Relaxed structures: Ga3Al2P2Sb3

One point defect at a time was put into Ga3Al2P2Sb3: Ga-on-Al antisite (next to 3 P and 1 Sb); Sb-on-Ga antisite (next to 1 P and 3 Sb). The perfect cell has 30 atoms. Its lattice was held, and the atoms relaxed.

Ga3Al2P2Sb3 (started in R3m), relaxed in LDA (CP2K):
{"group": "Cm", "cell": {"a": 7.121, "b": 4.111, "c": 16.978, "beta": 98.04}, "sites": [["Al", "2a", 0.1979, 0, 0.5937], ["Al", "2a", 0.3045, 0.5, 0.4137], ["Ga", "2a", 0.1027, 0.5, 0.8078], ["Ga", "2a", 0.3998, 0, 0.1998], ["Ga", "2a", 0.4955, 0.5, 0.9866], ["P", "2a", 0.149, 0.5, 0.9468], ["P", "2a", 0.3513, 0.5, 0.5539], ["Sb", "2a", 0.0475, 0, 0.1428], ["Sb", "2a", 0.2502, 0, 0.7503], ["Sb", "2a", 0.4515, 0, 0.3548]]}

A neutral Ga-on-Al antisite (next to 3 P and 1 Sb) in Ga3Al2P2Sb3 (R3m), 30-atom cell, relaxed in r2SCAN (our DFT code):
30
Lattice="0 -7.198 0 -6.2336 3.599 0 2.0779 -1.1997 -17.0056" pbc="T T T"
Sb 0 -4.799 -14.574
Sb -2.078 -1.199 -14.574
Sb -4.156 2.399 -14.573
Ga -4.156 -2.399 -13.605
Ga 0 -2.4 -13.605
Ga -2.078 1.199 -13.605
Sb -4.156 -2.397 -10.972
Sb -0.002 -2.401 -10.972
Sb -2.076 1.198 -10.971
Al -2.081 -3.601 -9.966
Al -4.156 0.004 -9.966
Al 0.004 -0.002 -9.966
P -2.076 -3.598 -7.592
P -4.156 -0.002 -7.592
P -0.001 0.001 -7.592
Al 0 -4.799 -6.921
Al -2.078 -1.2 -6.921
Ga -4.156 2.399 -6.882
Sb 0 -4.799 -4.256
Sb -2.078 -1.2 -4.256
Sb -4.156 2.399 -4.233
Ga -4.156 -2.392 -3.272
Ga -0.007 -2.403 -3.272
Ga -2.071 1.196 -3.272
P -4.156 -2.399 -0.913
P 0 -2.399 -0.913
P -2.078 1.2 -0.913
Ga -2.078 -3.599 -0.224
Ga -4.156 0 -0.224
Ga 0 0 -0.224

A neutral Ga-on-Al antisite (next to 3 P and 1 Sb) in Ga3Al2P2Sb3 (R3m), 30-atom cell, relaxed in PBEsol (our DFT code):
30
Lattice="0 -7.1744 0 -6.2132 3.5872 0 2.0711 -1.1957 -16.9567" pbc="T T T"
Sb 0 -4.783 -14.541
Sb -2.071 -1.195 -14.541
Sb -4.142 2.391 -14.539
Ga -4.142 -2.391 -13.568
Ga -0.001 -2.392 -13.568
Ga -2.071 1.195 -13.567
Sb -4.142 -2.389 -10.944
Sb -0.002 -2.393 -10.944
Sb -2.069 1.194 -10.943
Al -2.075 -3.589 -9.93
Al -4.142 0.004 -9.93
Al 0.004 -0.002 -9.93
P -2.074 -3.589 -7.56
P -4.142 0.003 -7.56
P 0.003 -0.002 -7.56
Al 0 -4.783 -6.903
Al -2.071 -1.196 -6.903
Ga -4.142 2.391 -6.86
Sb 0 -4.783 -4.245
Sb -2.071 -1.196 -4.245
Sb -4.142 2.391 -4.22
Ga -4.142 -2.383 -3.258
Ga -0.007 -2.396 -3.258
Ga -2.064 1.192 -3.258
P -4.142 -2.392 -0.905
P 0 -2.391 -0.905
P -2.071 1.196 -0.905
Ga -2.071 -3.587 -0.235
Ga -4.142 0 -0.235
Ga 0 0 -0.234

A neutral Ga-on-Al antisite (next to 3 P and 1 Sb) in Ga3Al2P2Sb3 (R3m), 30-atom cell, relaxed in LDA (CP2K):
30
Lattice="0 -7.1205 0 -6.1665 3.5603 0 2.0555 -1.1868 -16.8116" pbc="T T T"
Sb 0 -4.747 -14.411
Sb -2.056 -1.186 -14.411
Sb -4.111 2.374 -14.409
Ga -4.111 -2.373 -13.452
Ga -0.001 -2.374 -13.452
Ga -2.055 1.187 -13.451
Sb -4.111 -2.37 -10.846
Sb -0.003 -2.375 -10.846
Sb -2.053 1.185 -10.846
Al -2.06 -3.562 -9.856
Al -4.111 0.005 -9.856
Al 0.004 -0.002 -9.856
P -2.058 -3.561 -7.503
P -4.111 0.002 -7.503
P 0.001 -0.001 -7.503
Al 0 -4.747 -6.838
Al -2.056 -1.187 -6.838
Ga -4.111 2.374 -6.804
Sb 0.001 -4.747 -4.206
Sb -2.055 -1.187 -4.206
Sb -4.11 2.373 -4.185
Ga -4.11 -2.367 -3.234
Ga -0.005 -2.377 -3.234
Ga -2.049 1.183 -3.234
P -4.111 -2.374 -0.897
P 0 -2.373 -0.897
P -2.056 1.187 -0.897
Ga -2.055 -3.56 -0.226
Ga -4.111 0 -0.226
Ga 0 0 -0.225

A neutral Sb-on-Ga antisite (next to 1 P and 3 Sb) in Ga3Al2P2Sb3 (R3m), 30-atom cell, relaxed in r2SCAN (our DFT code):
30
Lattice="0 -7.198 0 -6.2336 3.599 0 2.0779 -1.1997 -17.0056" pbc="T T T"
Sb 0.002 -4.76 -14.54
Sb -2.11 -1.221 -14.54
Sb -4.13 2.385 -14.538
Ga -4.18 -2.411 -13.602
Ga -0.002 -2.373 -13.602
Ga -2.056 1.187 -13.624
Sb -4.166 -2.406 -10.984
Sb 0 -2.387 -10.984
Sb -2.065 1.192 -11.012
Al -2.077 -3.61 -10.035
Al -4.146 0.005 -10.035
Al -0.007 0.004 -9.998
P -2.076 -3.61 -7.662
P -4.145 0.004 -7.662
P -0.005 0.003 -7.633
Al 0.004 -4.796 -7.038
Al -2.078 -1.204 -7.038
Al -4.15 2.396 -7.034
Sb 0.088 -4.746 -4.388
Sb -2.079 -1.302 -4.388
Sb -4.235 2.445 -4.382
Ga -4.156 -2.4 -3.264
Ga 0 -2.398 -3.264
Sb -2.071 1.196 -3.061
P -4.161 -2.398 -0.921
P -0.004 -2.396 -0.921
Ga -2.081 -3.552 -0.169
Ga -4.198 -0.021 -0.169
P -2.085 1.204 -0.168
Ga -6.203 3.581 -0.167

A neutral Sb-on-Ga antisite (next to 1 P and 3 Sb) in Ga3Al2P2Sb3 (R3m), 30-atom cell, relaxed in PBEsol (our DFT code):
30
Lattice="0 -7.1744 0 -6.2132 3.5872 0 2.0711 -1.1957 -16.9567" pbc="T T T"
Sb 0.003 -4.749 -14.519
Sb -2.099 -1.215 -14.519
Sb -4.121 2.379 -14.516
Ga -4.164 -2.402 -13.568
Ga -0.002 -2.368 -13.568
Ga -2.051 1.184 -13.592
Sb -4.154 -2.399 -10.958
Sb 0 -2.378 -10.958
Sb -2.058 1.188 -10.985
Al -2.07 -3.597 -9.998
Al -4.133 0.005 -9.998
Al -0.007 0.004 -9.957
P -2.068 -3.595 -7.627
P -4.134 0.001 -7.627
P -0.001 0.001 -7.594
Al 0 -4.782 -7.017
Al -2.072 -1.196 -7.017
Al -4.131 2.385 -7.014
Sb 0.068 -4.743 -4.368
Sb -2.072 -1.274 -4.368
Sb -4.202 2.426 -4.363
Ga -4.142 -2.393 -3.266
Ga 0.001 -2.391 -3.266
Sb -2.065 1.192 -2.983
P -4.148 -2.39 -0.929
P -0.004 -2.387 -0.929
Ga -2.075 -3.529 -0.198
Ga -4.194 -0.026 -0.198
Ga -6.173 3.564 -0.195
P -2.079 1.2 -0.102

A neutral Sb-on-Ga antisite (next to 1 P and 3 Sb) in Ga3Al2P2Sb3 (R3m), 30-atom cell, relaxed in LDA (CP2K):
30
Lattice="0 -7.1205 0 -6.1665 3.5603 0 2.0555 -1.1868 -16.8116" pbc="T T T"
Sb 0.002 -4.714 -14.386
Sb -2.083 -1.205 -14.386
Sb -4.091 2.362 -14.384
Ga -4.131 -2.383 -13.452
Ga -0.002 -2.351 -13.452
Ga -2.037 1.176 -13.474
Sb -4.122 -2.38 -10.86
Sb 0 -2.361 -10.86
Sb -2.044 1.18 -10.885
Al -2.055 -3.57 -9.923
Al -4.103 0.004 -9.923
Al -0.007 0.004 -9.886
P -2.053 -3.568 -7.569
P -4.103 0.002 -7.569
P -0.002 0.001 -7.54
Al 0 -4.746 -6.953
Al -2.056 -1.188 -6.953
Al -4.102 2.368 -6.951
Sb 0.073 -4.705 -4.331
Sb -2.055 -1.271 -4.331
Sb -4.177 2.411 -4.327
Ga -4.11 -2.375 -3.239
Ga 0.002 -2.374 -3.239
Sb -2.051 1.184 -2.973
P -4.116 -2.372 -0.916
P -0.003 -2.37 -0.916
Ga -2.058 -3.5 -0.185
Ga -4.164 -0.028 -0.185
Ga -6.123 3.535 -0.182
P -2.061 1.19 -0.116
